Relaxed structures: ZrN

The amount of V in ZrN was varied, by putting it in place of one Zr atom in cells of 54, 32 and 16 atoms. In each cell the atoms and the lattice relaxed.

V substituting for Zr in ZrN (Fm-3m), 3.7% V, spin-polarized, relaxed in PBEsol (Quantum ESPRESSO):
{"group": "Fm-3m", "cell": {"a": 13.616}, "sites": [["N", "4b", 0, 0, 0.5], ["N", "24e", 0, 0, 0.1631], ["N", "32f", 0.1664, 0.1664, 0.1664], ["N", "48i", 0, 0.167, 0.333], ["V", "4a", 0, 0, 0], ["Zr", "24e", 0, 0, 0.3339], ["Zr", "32f", 0.1667, 0.1667, 0.3333], ["Zr", "48h", 0, 0.1652, 0.1652]]}

V substituting for Zr in ZrN (Fm-3m), 6.25% V, spin-polarized, relaxed in r2SCAN (VASP):
{"group": "Im-3m", "cell": {"a": 9.131}, "sites": [["N", "8c", 0.25, 0.25, 0.25], ["N", "12d", 0, 0.25, 0.5], ["N", "12e", 0, 0, 0.248], ["V", "2a", 0, 0, 0], ["Zr", "6b", 0, 0, 0.5], ["Zr", "24h", 0, 0.2477, 0.2477]]}

V substituting for Zr in ZrN (Fm-3m), 6.25% V, spin-polarized, relaxed in PBEsol (Quantum ESPRESSO):
{"group": "Im-3m", "cell": {"a": 9.06}, "sites": [["N", "8c", 0.25, 0.25, 0.25], ["N", "12d", 0, 0.25, 0.5], ["N", "12e", 0, 0, 0.2454], ["V", "2a", 0, 0, 0], ["Zr", "6b", 0, 0, 0.5], ["Zr", "24h", 0, 0.2485, 0.2485]]}

V substituting for Zr in ZrN (Fm-3m), 12.5% V, spin-polarized, relaxed in r2SCAN (VASP):
{"group": "Fm-3m", "cell": {"a": 9.106}, "sites": [["N", "8c", 0.25, 0.25, 0.25], ["N", "24e", 0, 0, 0.2477], ["V", "4a", 0, 0, 0], ["Zr", "4b", 0, 0, 0.5], ["Zr", "24d", 0, 0.25, 0.25]]}

V substituting for Zr in ZrN (Fm-3m), 12.5% V, spin-polarized, relaxed in PBEsol (Quantum ESPRESSO):
{"group": "Fm-3m", "cell": {"a": 9.015}, "sites": [["N", "8c", 0.25, 0.25, 0.25], ["N", "24e", 0, 0, 0.2462], ["V", "4a", 0, 0, 0], ["Zr", "4b", 0, 0, 0.5], ["Zr", "24d", 0, 0.25, 0.25]]}

V substituting for Zr in ZrN (Fm-3m), 12.5% V, spin-polarized, relaxed in LDA (GPAW):
{"group": "Fm-3m", "cell": {"a": 8.932}, "sites": [["N", "8c", 0.25, 0.25, 0.25], ["N", "24e", 0, 0, 0.2462], ["V", "4a", 0, 0, 0], ["Zr", "4b", 0, 0, 0.5], ["Zr", "24d", 0, 0.25, 0.25]]}

V substituting for Zr in ZrN (Fm-3m), 12.5% V, spin-polarized, relaxed in rSCAN (VASP):
{"group": "Fm-3m", "cell": {"a": 9.093}, "sites": [["N", "8c", 0.25, 0.25, 0.25], ["N", "24e", 0, 0, 0.2477], ["V", "4a", 0, 0, 0], ["Zr", "4b", 0, 0, 0.5], ["Zr", "24d", 0, 0.25, 0.25]]}
